Relaxed structures: LaAu2Ge2

One point defect at a time was put into LaAu2Ge2: La vacancy; O interstitial. The perfect cell has 40 atoms. Its lattice was held, and the atoms relaxed.

LaAu2Ge2 (P4/nmm), relaxed in r2SCAN:
{"group": "P4/nmm", "origin": 2, "cell": {"a": 4.498, "c": 10.414}, "sites": [["Au", "2a", 0.25, 0.75, 0], ["Au", "2c", 0.25, 0.25, 0.6262], ["Ge", "2b", 0.25, 0.75, 0.5], ["Ge", "2c", 0.25, 0.25, 0.8675], ["La", "2c", 0.25, 0.25, 0.2492]]}

LaAu2Ge2 (P4/nmm), relaxed in PBEsol:
{"group": "P4/nmm", "origin": 2, "cell": {"a": 4.453, "c": 10.352}, "sites": [["Au", "2a", 0.25, 0.75, 0], ["Au", "2c", 0.25, 0.25, 0.6271], ["Ge", "2b", 0.25, 0.75, 0.5], ["Ge", "2c", 0.25, 0.25, 0.8676], ["La", "2c", 0.25, 0.25, 0.2491]]}

A neutral La vacancy in LaAu2Ge2 (P4/nmm), 40-atom cell, relaxed in r2SCAN:
{"group": "I4mm", "cell": {"a": 8.996, "c": 20.827}, "sites": [["Au", "2a", 0, 0, 0.3153], ["Au", "2a", 0, 0, 0.8133], ["Au", "4b", 0, 0.5, 0.3124], ["Au", "8c", 0.2475, 0.2475, 0.6866], ["Au", "8d", 0, 0.2508, 0.9983], ["Au", "8d", 0, 0.2511, 0.5017], ["Ge", "2a", 0, 0, 0.4361], ["Ge", "2a", 0, 0, 0.9342], ["Ge", "4b", 0, 0.5, 0.4332], ["Ge", "8c", 0.2461, 0.2461, 0.0665], ["Ge", "8d", 0, 0.246, 0.2477], ["Ge", "8d", 0, 0.2512, 0.751], ["La", "2a", 0, 0, 0.6233], ["La", "4b", 0, 0.5, 0.1253], ["La", "8c", 0.2488, 0.2488, 0.3762]]}

A neutral La vacancy in LaAu2Ge2 (P4/nmm), 40-atom cell, relaxed in PBEsol:
{"group": "I4mm", "cell": {"a": 8.906, "c": 20.704}, "sites": [["Au", "2a", 0, 0, 0.3155], ["Au", "2a", 0, 0, 0.8139], ["Au", "4b", 0, 0.5, 0.3128], ["Au", "8c", 0.2474, 0.2474, 0.6862], ["Au", "8d", 0, 0.2511, 0.5016], ["Au", "8d", 0, 0.2513, 0.9983], ["Ge", "2a", 0, 0, 0.436], ["Ge", "2a", 0, 0, 0.9344], ["Ge", "4b", 0, 0.5, 0.4331], ["Ge", "8c", 0.2462, 0.2462, 0.0663], ["Ge", "8d", 0, 0.2467, 0.2479], ["Ge", "8d", 0, 0.2509, 0.7511], ["La", "2a", 0, 0, 0.6236], ["La", "4b", 0, 0.5, 0.1256], ["La", "8c", 0.2487, 0.2487, 0.3761]]}

A neutral O interstitial in LaAu2Ge2 (P4/nmm), 40-atom cell, relaxed in r2SCAN:
41
Lattice="0 8.9962 0 -8.9962 0 0 4.4981 4.4981 10.4136" pbc="T T T"
Au -0.139 0.048 0.111
Au -0.139 4.45 0.111
Au -4.607 4.484 0.112
Au -6.658 6.747 0.064
Au -2.141 6.747 0.063
Au -4.607 9.01 0.112
Ge -4.128 2.249 1.371
Ge -4.412 6.747 1.398
Ge 0.087 6.747 1.413
Ge -0.094 2.249 1.528
O -7.226 2.249 1.792
La -6.765 4.379 2.572
La -6.765 9.115 2.572
La -2.258 4.512 2.654
La -2.258 8.982 2.654
Au -4.556 2.249 3.883
Au -4.527 6.747 3.903
Au -0.006 6.747 3.921
Au -0.249 2.249 4.079
Ge -4.431 4.496 5.207
Ge 0.066 4.506 5.249
Ge -6.728 6.747 5.235
Ge -2.264 6.747 5.246
Ge -4.431 8.998 5.207
Ge 0.066 8.988 5.249
Ge 2.163 11.245 5.224
Ge -2.436 11.245 5.379
Au 2.361 4.467 6.542
Au 2.361 9.027 6.542
Au -2.176 4.52 6.592
Au -2.176 8.974 6.592
La 0.144 6.747 7.703
La -4.441 6.747 7.817
La -4.506 11.245 7.911
La -0.004 11.245 7.883
Ge 2.135 4.441 9.049
Ge 2.135 9.053 9.049
Ge -2.41 4.441 9.1
Ge -2.41 9.053 9.1
Au -1.789 6.747 9.922
Au 2.392 6.747 10.173

A neutral O interstitial in LaAu2Ge2 (P4/nmm), 40-atom cell, relaxed in PBEsol:
41
Lattice="0 8.9059 0 -8.9059 0 0 4.453 4.453 10.352" pbc="T T T"
Au -0.123 4.414 0.1
Au -4.545 4.452 0.077
Au -6.611 6.679 0.073
Au -2.144 6.679 0.066
Au -4.545 8.907 0.077
Au -0.123 8.945 0.1
Ge -4.109 2.226 1.347
Ge -4.382 6.679 1.394
Ge 0.068 6.679 1.408
Ge -0.095 2.226 1.516
O -7.117 2.226 1.801
La -6.694 4.35 2.569
La -2.232 4.466 2.641
La -2.232 8.893 2.641
La -6.694 9.008 2.569
Au -4.482 2.226 3.838
Au -4.47 6.679 3.876
Au 0.008 6.679 3.896
Au -0.219 2.226 4.042
Ge 2.17 2.226 5.177
Ge -4.401 4.447 5.18
Ge 0.049 4.463 5.227
Ge -6.653 6.679 5.212
Ge -2.232 6.679 5.209
Ge -4.401 8.912 5.18
Ge 0.049 8.896 5.227
Ge -2.39 11.132 5.342
Au 2.317 4.421 6.51
Au 2.317 8.938 6.51
Au -2.173 4.479 6.557
Au -2.173 8.88 6.557
La 0.127 6.679 7.676
La -4.408 6.679 7.77
La -0.005 11.132 7.824
La -4.466 11.132 7.857
Ge -2.378 4.39 9.041
Ge 2.125 4.399 8.994
Ge -2.378 8.969 9.041
Ge 2.125 8.96 8.994
Au -1.798 6.679 9.899
Au 2.369 6.679 10.146
